Relaxed structures: In2Ga

The Ga and In atoms of In2Ga were arranged in different patterns on the sites that they share. All patterns used one cell of 6 atoms, and the atoms and the lattice relaxed.

In2Ga (Fmmm), Fmmm order, relaxed in PBEsol (VASP):
{"group": "Fmmm", "cell": {"a": 4.669, "b": 4.685, "c": 12.59}, "sites": [["Ga", "4b", 0, 0, 0.5], ["In", "8i", 0, 0, 0.1572]]}

In2Ga (Cmmm), unstable to distortion according to a learned potential, relaxed in PBEsol (VASP):
{"group": "Cmmm", "cell": {"a": 4.673, "b": 12.706, "c": 4.656}, "sites": [["Ga", "4i", 0, 0.1719, 0], ["In", "2b", 0, 0.5, 0], ["In", "2d", 0, 0, 0.5], ["In", "4j", 0, 0.3292, 0.5]]}

In2Ga (Cmcm), relaxed in PBEsol (VASP):
{"group": "Cmcm", "cell": {"a": 4.762, "b": 13.773, "c": 4.216}, "sites": [["Ga", "4c", 0, 0.4259, 0.75], ["In", "4c", 0, 0.0833, 0.75], ["In", "4c", 0, 0.2581, 0.25]]}
